Trigonal BaSb2B2O7 from first principles

The starting structure is a calculated one, made by putting other elements into a structure from the Materials Project or the Crystallography Open Database and relaxing it with the learned potential PET-OMat.

r2SCAN: meta-GGA DFT (our DFT code), gave the structure
HSE06: hybrid DFT (our DFT code), at the r2SCAN geometry
PBEsol: plane-wave DFT (our DFT code), relaxed for itself
PET-OMAD-S: machine-learned potential, relaxed for itself

Computing times, on virtual CPUs of a shared AMD EPYC server
Method | k-points | One run
r2SCAN (our DFT code) | 7×7×7 | 94 s on 1 CPU
r2SCAN (VASP) | 7×7×7 | not given
PBEsol (our DFT code) | 7×7×7 | 71 s on 1 CPU
r2SCAN+D3(BJ)-ATM (our DFT code) | 7×7×7 | 54 s on 1 CPU
OFR2 (VASP) | 7×7×7 | not given
HSE06 (our DFT code) | 4×4×4 | 37 s on 2 CPUs
DD-PBE0 (our DFT code) | 4×4×4 | 77 s on 2 CPUs
PET-OMAD-S | n/a | under 1 s on 1 CPU
One run is the wall time to compute the 12-atom cell from scratch, at fixed geometry with those k-points, plus any analysis of its bands, orbitals and charges, which differs between methods. One run of DD-PBE0 (our DFT code) leaves out the run for its permittivity.

Spin-orbit coupling is left out of the properties listed below, though the crystal holds Sb.

Trigonal, R32 (No. 155, hexagonal axes), with a = 5.102 Å, c = 22.034 Å
B 6c (0, 0, 0.4337)
O 3b (0, 0, 1/2), 18f (0.0282, 0.5672, 0.0749)
Sb 6c (0, 0, 0.2090)
Ba 3a (0, 0, 0)

Ba has 6 O at 2.82 Å; B has 4 O at 1.46 to 1.49 Å; Sb has 3 O at 1.95 Å.

At 0 K, r2SCAN finds no imaginary vibration at the zone centre.

Property | Method and value
Band gap (eV) | r2SCAN gives 2.95, HSE06 gives 3.59, PBEsol gives 2.39
Formation energy (eV/atom) | r2SCAN gives −2.273, PBEsol gives −2.172
Volume per atom (Å³) | r2SCAN gives 13.80, PBEsol gives 13.66, PET-OMAD-S gives 13.71
Mean static permittivity | PBEsol gives 16.8
Bulk modulus (GPa) | PBEsol gives 82, PET-OMAD-S gives 80
Harmonic-mean electron mass (m_e) | r2SCAN gives 0.664, PBEsol gives 0.630
Harmonic-mean hole mass (m_e) | r2SCAN gives 1.14, PBEsol gives 1.05
Mean electronic permittivity | PBEsol gives 4.35
Shear modulus (GPa) | PBEsol gives 25, PET-OMAD-S gives 18

In r2SCAN the gap is indirect; the conduction edge is mainly Sb p and O p.